Computed properties of Ti3Ni3GeSi2 (P-6)

Ti3Ni3GeSi2 was modelled from Ti3Co3GeSi2 (P-6; itself made from TiCoSi by substitution) by replacing Co by Ni.

We optimised the atoms and lattice with plane-wave PBEsol in Quantum ESPRESSO, keeping the symmetry. For comparison we relaxed it with the machine-learned potential MACE-MPA-0 and PBE (VASP).

Computing times, on virtual CPUs of a shared server
Method | k-points | One run
PBEsol (Quantum ESPRESSO) | 6×6×9 | 2.4 min on 4 CPUs
PBE (VASP) | 6×6×9 | not given
r2SCAN (VASP) | 6×6×9 | not given
MACE-MPA-0 | n/a | under 1 s on 1 CPU
One run is the wall time to compute the 9-atom cell from scratch, at fixed geometry with those k-points, plus any analysis of its bands, orbitals and charges, which differs between methods.

The properties listed below are for a state with no moment on Ni.

{"space_group": "P-6 (No. 174)", "abc_angstrom": [6.093, 6.093, 3.641], "angles": [90, 90, 120], "sites": [["Si", "1c", 0.3333, 0.6667, 0], ["Si", "1f", 0.6667, 0.3333, 0.5], ["Ti", "3k", 0.2474, 0.338, 0.5], ["Ni", "3j", 0.4268, 0.0849, 0], ["Ge", "1a", 0, 0, 0]]}

Method | Formation energy (eV/atom) | Volume per atom (Å³) | Bulk modulus (GPa)
PBEsol | −0.821 | 13.01 | n/a
MACE-MPA-0 | −0.750 | 13.45 | 167
PBE | −0.757 | 13.49 | n/a

It has no band gap in PBEsol.

At 0 K, MACE-MPA-0 finds it unstable, with imaginary vibration in a supercell of 72 atoms (down to 27i cm⁻¹).